Relaxed structures: Ga2NP

Films of Ga2NP with (11-20) faces were cut to different thicknesses. Each has the bulk's composition, and bare surfaces. Indices refer to the conventional cell of the ordered crystal (R3m). On the cubic axes of the simpler crystal in which N and P aren't told apart, (11-20) is of the type {110}. The in-plane lattice was held at the bulk's, and all atoms relaxed.

The (11-20) surface of Ga2NP (R3m), 3.5 Å film, relaxed in PBEsol (VASP):
8
Lattice="6.1685 -0.0002 0 -1.9971 5.7422 0 0 0 14.755" pbc="T T F"
P 0.918 3.694 6.048
N 4.952 0.846 6.925
Ga -0.891 2.675 7.08
Ga 1.323 5.706 7.129
Ga 2.322 2.834 7.626
Ga -1.89 5.546 7.675
N 3.953 3.717 7.83
P 1.916 0.823 8.707

The (11-20) surface of Ga2NP (R3m), 5.3 Å film, relaxed in PBEsol (VASP):
12
Lattice="6.1685 -0.0002 0 -1.9971 5.7422 0 0 0 16.5101" pbc="T T F"
P 1.115 3.506 6.088
Ga 1.36 5.714 6.641
N 5.008 0.83 6.699
Ga 5.205 2.696 6.865
P 1.914 0.782 8.255
Ga 2.146 3.084 8.255
N 4.06 3.675 8.255
Ga 3.914 5.726 8.255
Ga 5.205 2.696 9.645
N 5.008 0.83 9.811
Ga 1.36 5.714 9.869
P 1.115 3.506 10.422

The (11-20) surface of Ga2NP (R3m), 7.0 Å film, relaxed in PBEsol (VASP):
16
Lattice="6.1685 -0.0002 0 -1.9971 5.7422 0 0 0 18.2651" pbc="T T F"
P 1.086 3.514 5.963
Ga 1.378 5.655 6.739
N 4.999 0.836 6.886
Ga -0.894 2.711 6.991
Ga 2.213 3.028 8.008
N 4.07 3.648 8.218
P 1.973 0.759 8.33
Ga 3.946 5.687 8.291
P 0.975 3.631 9.935
N 5.068 0.777 10.047
Ga 4.944 2.816 9.974
Ga 3.212 0.156 10.258
Ga -1.892 5.582 11.274
N 4.001 3.707 11.379
Ga 2.377 2.784 11.526
P 2.084 0.643 12.302
